Relaxed structures: HfSe3

Shear strain was applied to HfSe3 between [100] and [010]. The strain is the decrease of the right angle between them, in hundredths of a radian. Only the atoms relaxed in the strained cells.

HfSe3 (P21/m), relaxed in optB88-vdW (CP2K):
{"group": "P2_1/m", "cell": {"a": 5.477, "b": 3.738, "c": 9.517, "beta": 97.59}, "sites": [["Hf", "2e", 0.2145, 0.75, 0.3433], ["Se", "2e", 0.0479, 0.75, 0.8248], ["Se", "2e", 0.2628, 0.25, 0.5534], ["Se", "2e", 0.391, 0.25, 0.1693]]}

HfSe3 (P21/m), +0.75% shear strain between [100] and [010], relaxed in r2SCAN+D3(BJ) (our DFT code):
{"group": "P-1", "cell": {"a": 3.724, "b": 5.397, "c": 9.457, "alpha": 82.44, "beta": 89.94, "gamma": 89.57}, "sites": [["Hf", "2i", 0.25, 0.7857, 0.3434], ["Se", "2i", 0.2472, 0.3889, 0.8309], ["Se", "2i", 0.2499, 0.2626, 0.447], ["Se", "2i", 0.2527, 0.9538, 0.8259]]}

HfSe3 (P21/m), +0.75% shear strain between [100] and [010], relaxed in rVV10 (our DFT code):
{"group": "P-1", "cell": {"a": 3.776, "b": 5.476, "c": 9.534, "alpha": 82.68, "beta": 89.95, "gamma": 89.57}, "sites": [["Hf", "2i", 0.25, 0.7846, 0.3416], ["Se", "2i", 0.2469, 0.3928, 0.8338], ["Se", "2i", 0.2499, 0.2624, 0.4467], ["Se", "2i", 0.253, 0.9527, 0.8267]]}

HfSe3 (P21/m), +0.75% shear strain between [100] and [010], relaxed in HSE06+D3(BJ) (our DFT code):
{"group": "P-1", "cell": {"a": 3.684, "b": 5.293, "c": 9.21, "alpha": 82.33, "beta": 89.94, "gamma": 89.57}, "sites": [["Hf", "2i", 0.2501, 0.7864, 0.3397], ["Se", "2i", 0.2479, 0.3884, 0.8394], ["Se", "2i", 0.2499, 0.2632, 0.4451], ["Se", "2i", 0.252, 0.9463, 0.8311]]}

HfSe3 (P21/m), +1.5% shear strain between [100] and [010], relaxed in r2SCAN+D3(BJ) (our DFT code):
{"group": "P-1", "cell": {"a": 3.724, "b": 5.397, "c": 9.457, "alpha": 82.44, "beta": 89.89, "gamma": 89.14}, "sites": [["Hf", "2i", 0.2501, 0.7857, 0.3434], ["Se", "2i", 0.2445, 0.3889, 0.8309], ["Se", "2i", 0.2499, 0.2626, 0.447], ["Se", "2i", 0.2554, 0.9538, 0.8259]]}

HfSe3 (P21/m), +1.5% shear strain between [100] and [010], relaxed in rVV10 (our DFT code):
{"group": "P-1", "cell": {"a": 3.776, "b": 5.476, "c": 9.534, "alpha": 82.68, "beta": 89.89, "gamma": 89.14}, "sites": [["Hf", "2i", 0.2501, 0.7846, 0.3416], ["Se", "2i", 0.2438, 0.3928, 0.8338], ["Se", "2i", 0.2499, 0.2624, 0.4467], ["Se", "2i", 0.256, 0.9527, 0.8268]]}

HfSe3 (P21/m), +1.5% shear strain between [100] and [010], relaxed in HSE06+D3(BJ) (our DFT code):
{"group": "P-1", "cell": {"a": 3.684, "b": 5.293, "c": 9.21, "alpha": 82.33, "beta": 89.89, "gamma": 89.14}, "sites": [["Hf", "2i", 0.2503, 0.7865, 0.3398], ["Se", "2i", 0.2465, 0.3884, 0.8394], ["Se", "2i", 0.2498, 0.2632, 0.4451], ["Se", "2i", 0.2533, 0.9463, 0.8311]]}

HfSe3 (P21/m), +2.25% shear strain between [100] and [010], relaxed in r2SCAN+D3(BJ) (our DFT code):
{"group": "P-1", "cell": {"a": 3.724, "b": 5.397, "c": 9.457, "alpha": 82.44, "beta": 89.83, "gamma": 88.71}, "sites": [["Hf", "2i", 0.2501, 0.7857, 0.3434], ["Se", "2i", 0.2416, 0.389, 0.8309], ["Se", "2i", 0.2498, 0.2626, 0.4471], ["Se", "2i", 0.2581, 0.9537, 0.8259]]}

HfSe3 (P21/m), +2.25% shear strain between [100] and [010], relaxed in rVV10 (our DFT code):
{"group": "P-1", "cell": {"a": 3.776, "b": 5.476, "c": 9.534, "alpha": 82.68, "beta": 89.84, "gamma": 88.71}, "sites": [["Hf", "2i", 0.2501, 0.7846, 0.3416], ["Se", "2i", 0.2407, 0.3929, 0.8338], ["Se", "2i", 0.2498, 0.2624, 0.4467], ["Se", "2i", 0.2589, 0.9527, 0.8268]]}

HfSe3 (P21/m), +2.25% shear strain between [100] and [010], relaxed in HSE06+D3(BJ) (our DFT code):
{"group": "P-1", "cell": {"a": 3.684, "b": 5.294, "c": 9.21, "alpha": 82.33, "beta": 89.83, "gamma": 88.71}, "sites": [["Hf", "2i", 0.2502, 0.7866, 0.3397], ["Se", "2i", 0.2421, 0.3884, 0.8394], ["Se", "2i", 0.2497, 0.2632, 0.4451], ["Se", "2i", 0.2577, 0.9462, 0.8312]]}

HfSe3 (P21/m), +2.25% shear strain between [100] and [010], relaxed in optB88-vdW (CP2K):
{"group": "P-1", "cell": {"a": 3.739, "b": 5.479, "c": 9.514, "alpha": 82.39, "beta": 89.83, "gamma": 88.71}, "sites": [["Hf", "2i", 0.2509, 0.7859, 0.3432], ["Se", "2i", 0.2402, 0.3907, 0.8307], ["Se", "2i", 0.2497, 0.2629, 0.4466], ["Se", "2i", 0.2585, 0.9516, 0.8249]]}
